Hexagonal SrAg2Ga3 from first principles

SrAg2Ga3 was built from SrAg2Al3 (P6/mmm) by replacing Al by Ga.

Method
We optimised the atoms and lattice with plane-wave r2SCAN in VASP, keeping the symmetry. For comparison we relaxed it with PBEsol (VASP), the machine-learned potential PET-OMat-S and MS0 (VASP).

Computing times, on virtual CPUs of a shared Intel Xeon server
Method | k-points | One run
r2SCAN (VASP) | 8×8×8 | 3.7 min on 1 CPU
PBEsol (VASP) | 8×8×8 | 81 s on 1 CPU
TPSS (VASP) | 8×8×8 | 2 min on 2 CPUs
MS0 (VASP) | 8×8×8 | 4.6 min on 2 CPUs
HSE06 (VASP) | 8×8×8 | 30 min on 16 CPUs
PET-OMat-S | n/a | under 1 s on 1 CPU
One run is the wall time to compute the 6-atom cell from scratch, at fixed geometry with those k-points, plus any analysis of its bands, orbitals and charges, which differs between methods. HSE06 (VASP) takes its exact exchange from every second k-point along each axis.

r2SCAN: This metal's shear constants change too much with the k-mesh or smearing to give. MS0 is the first meta-GGA “made simple”. The density of states is a broadened average over interpolated bands, and can be 20% or more from the value at the Fermi level itself.

Properties
Property | r2SCAN | PBEsol | PET-OMat-S | MS0
Formation energy (eV/atom) | −0.294 | −0.310 | −0.266 | −0.350
Volume per atom (Å³) | 20.13 | 19.64 | 21.01 | 20.13
Bulk modulus (GPa) | 67 | 69 | 57 | n/a
Density of states at E_F (states/eV per atom) | 0.26 | 0.28 | n/a | 0.28
Shear modulus (GPa) | n/a | 36 | 24 | n/a
Debye temperature from elasticity (K) | n/a | 275 | 229 | n/a
Highest phonon at Γ (cm⁻¹) | n/a | 203 | 190 | n/a

It has no band gap in r2SCAN. It has none in HSE06 either.

Stability
At 0 K, PBEsol finds no imaginary vibration at the zone centre.

Structure
Hexagonal, P6/mmm (No. 191), with a = 5.605 Å, c = 4.438 Å
Ga 3g (0, 1/2, 1/2)
Sr 1a (0, 0, 0)
Ag 2c (1/3, 2/3, 0)